Crystal record: PdNi2AgIn6 (Pm)

The starting structure is that of Ni2In3 (P-3m1), with 1/4 of the Ni replaced by Pd and 1/4 of the Ni replaced by Ag in one ordered arrangement.

How was it computed?
Structure relaxed by r2SCAN in the program VASP. Relaxed separately: PBEsol (VASP) and the machine-learned potential SevenNet-0.

Computing times, on virtual CPUs of a shared Intel Xeon server
Method | k-points | One run
r2SCAN (VASP) | 6×7×4 | not given
r2SCAN (GPAW) | 6×7×4 | 5.8 min on 8 CPUs
PBEsol (VASP) | 6×7×4 | not given
SevenNet-0 | n/a | under 1 s on 1 CPU
One run is the wall time to compute the 10-atom cell from scratch, at fixed geometry with those k-points, plus any analysis of its bands, orbitals and charges, which differs between methods.

The properties listed below are for a state with no moment on Ni. The density of states is a broadened average over interpolated bands, and can be 20% or more from the value at the Fermi level itself.

Where are the atoms?
The crystal is monoclinic (Pm). Its primitive cell in JSON:
{"lattice_angstrom": [[5.4714, 0.0, 0.0398], [0.0, 4.5258, 0.0], [0.0579, 0.0, 7.8314]], "species": ["Ni", "Ni", "Pd", "Ag", "In", "In", "In", "In", "In", "In"], "fractional": [[0.1313, 0.5, 0.1646], [0.8593, 0.5, 0.8389], [0.1563, 0.0, 0.6627], [0.8396, 0.0, 0.335], [0.3452, 0.0, 0.3219], [0.6346, 0.5, 0.1512], [0.0136, 0.0, 0.9966], [0.3543, 0.5, 0.8358], [0.6525, 0.0, 0.6889], [0.0133, 0.5, 0.5044]]}

What does the calculation predict?
Method | Formation energy (eV/atom) | Volume per atom (Å³) | Bulk modulus (GPa) | Density of states at E_F (states/eV per atom)
r2SCAN | −0.230 | 19.39 | n/a | 0.25
PBEsol | −0.208 | 18.99 | n/a | 0.26
SevenNet-0 | −0.184 | 20.01 | 78 | n/a

It has no band gap in r2SCAN.

What is known of its stability?
At 0 K, SevenNet-0 finds no imaginary vibration in a supercell of 80 atoms.